LiCuNiO2 (Pnma)

The starting structure is that of LiCu2O2 (Pnma), with the Cu on one of its sites replaced by Ni.

VASP relaxed the atoms and the lattice in PBE+U, with PBE PAW potentials (Li_sv, O, Ni_pv, Cu), a 520 eV cutoff, Gaussian smearing of 0.05 eV, U = 6.2 eV on Ni d and 4×8×2 k-points along the computed cell's own vectors. r2SCAN was run once at that geometry, with no U, from the same starting spins. The spins are collinear and spin–orbit coupling is left out, so no moment has an orbital part. An atom's moment is the part within a sphere round it, so the atoms' moments needn't add up to the cell's. In a test, such moments on V to Ni lay typically 0.2 to 0.4 μB from measured ordered moments. In a test, a search of spin orders like the one below ended with antiparallel spins for three in four known antiferromagnets, and with parallel ones for seven in eight ferromagnets.

Computing times, on virtual CPUs of a shared Intel Xeon server
Method | k-points | Work | Runs | Total CPU time
PBE+U (VASP) | 4×8×2 | 1 cell of 20 atoms, relaxed | 6 | 20 h
r2SCAN (VASP) | 4×8×2 | 1 cell of 20 atoms, fixed geometry | 1 | 75 min
A total includes any relaxation, mostly from another method's geometry, and further runs for band edges, spin states, other properties or references, whose cells and meshes can differ.

In a metal, r2SCAN tends to overstate moments. The PBE+U formation energy is against the pure elements, each relaxed by the same method but with no U on Ni. It includes the fitted corrections of Wang et al. (2021) that the Materials Project uses: −0.687 eV for each O and −2.541 eV for each Ni. In a test on known compounds, such values lay typically 0.05 eV per atom from measured enthalpies, and over 0.18 in one case of ten. It doesn't show whether the crystal is stable against other compounds.

Net spin moment of the 20-atom cell: PBE+U gives 8.00 μB, r2SCAN gives 8.01 μB
Formation energy: PBE+U gives −1.044 eV/atom
Volume: PBE+U gives 10.49 Å³ per atom

In PBE+U the state given has parallel spins, and no gap or one of under 0.1 eV. Its spins started with sizes of 3 μB on Ni and 1 μB on Cu. The crystal was first relaxed from a start with parallel spins, and two other patterns of signs were then tried at that geometry. The first state is the one given. The nearest other had antiparallel spins that cancel, and lay 31 meV per atom of Cu or Ni above it. An order that wasn't tried may lie lower. The relaxation kept the symmetry of the atoms and their starting spins. Any distortions of under 0.02 Å were then averaged out.

The crystal is orthorhombic (Pnma). Its 20-atom cell in extended XYZ format, in Å:
20
Lattice="5.7837 0 0 0 2.9204 0 0 0 12.4228" pbc="T T T"
Li 5.004 2.19 5.345
Li 0.78 0.73 7.078
Li 2.112 2.19 0.866
Li 3.671 0.73 11.556
O 2.209 2.19 7.575
O 0.682 0.73 1.364
O 5.101 2.19 11.059
O 3.66 0.73 1.154
O 2.124 2.19 11.269
O 0.768 0.73 5.058
O 3.574 0.73 4.847
O 5.016 2.19 7.365
Ni 3.585 0.73 3.005
Ni 2.198 2.19 9.418
Ni 0.693 0.73 3.206
Ni 5.09 2.19 9.217
Cu 3.599 0.73 7.466
Cu 0.707 0.73 11.169
Cu 5.077 2.19 1.254
Cu 2.185 2.19 4.957

Spin moments in μB, in the same order of atoms:
PBE+U: 0.00 0.00 0.00 0.00 0.17 0.17 0.17 0.16 0.16 0.16 0.17 0.16 1.26 1.26 1.26 1.26 0.43 0.43 0.43 0.43
r2SCAN: 0.00 0.00 0.00 0.00 0.21 0.21 0.21 0.20 0.20 0.20 0.21 0.20 1.04 1.04 1.04 1.04 0.54 0.54 0.54 0.54